Computed properties of Ti5Mo4Cu (P4/mmm)

This crystal was built from Nb5Mo4Fe (P4/mmm) by replacing Nb by Ti, then replacing Fe by Cu.

Method
We optimised the atoms and lattice with plane-wave r2SCAN in VASP, keeping the symmetry. For comparison we relaxed it with PBEsol (GPAW) and the machine-learned potential PET-OMat-S.

Computing times, on virtual CPUs of a shared Intel Xeon server
Method | k-points | One run
r2SCAN (VASP) | 10×10×2 | not given
r2SCAN (GPAW) | 10×10×2 | 6.5 min on 8 CPUs
PBEsol (GPAW) | 10×10×2 | 2.1 min on 8 CPUs
MS1 (VASP) | 10×10×2 | not given
PET-OMat-S | n/a | under 1 s on 1 CPU
One run is the wall time to compute the 10-atom cell from scratch, at fixed geometry with those k-points, plus any analysis of its bands, orbitals and charges, which differs between methods.

The density of states is a broadened average over interpolated bands, and can be 20% or more from the value at the Fermi level itself. The k-mesh alone can make changes of about 3% in the density of states, so its trend here is hardly resolved.

Structure
data_Ti5Mo4Cu
_symmetry_space_group_name_H-M 'P4/mmm'
_symmetry_Int_Tables_number 123
_cell_length_a 3.167
_cell_length_b 3.167
_cell_length_c 15.462
_cell_angle_alpha 90
_cell_angle_beta 90
_cell_angle_gamma 90
loop_
_atom_site_label
_atom_site_fract_x
_atom_site_fract_y
_atom_site_fract_z
Cu1 0.5 0.5 0.5
Ti1 0 0 0
Ti2 0 0 0.2048
Ti3 0 0 0.4
Mo1 0.5 0.5 0.1003
Mo2 0.5 0.5 0.3066

Properties
Formation energy (eV/atom): r2SCAN gives −0.059, PBEsol gives −0.084, PET-OMat-S gives −0.071
Volume per atom (Å³): r2SCAN gives 15.51, PBEsol gives 15.07, PET-OMat-S gives 15.62
Bulk modulus (GPa): PET-OMat-S gives 151
Density of states at E_F (states/eV per atom): r2SCAN gives 1.29, PBEsol gives 1.29

It has no band gap in r2SCAN, and the states at the Fermi level are mainly Ti d and Mo d.

Stability
At 0 K, PET-OMat-S finds no imaginary vibration in a supercell of 40 atoms.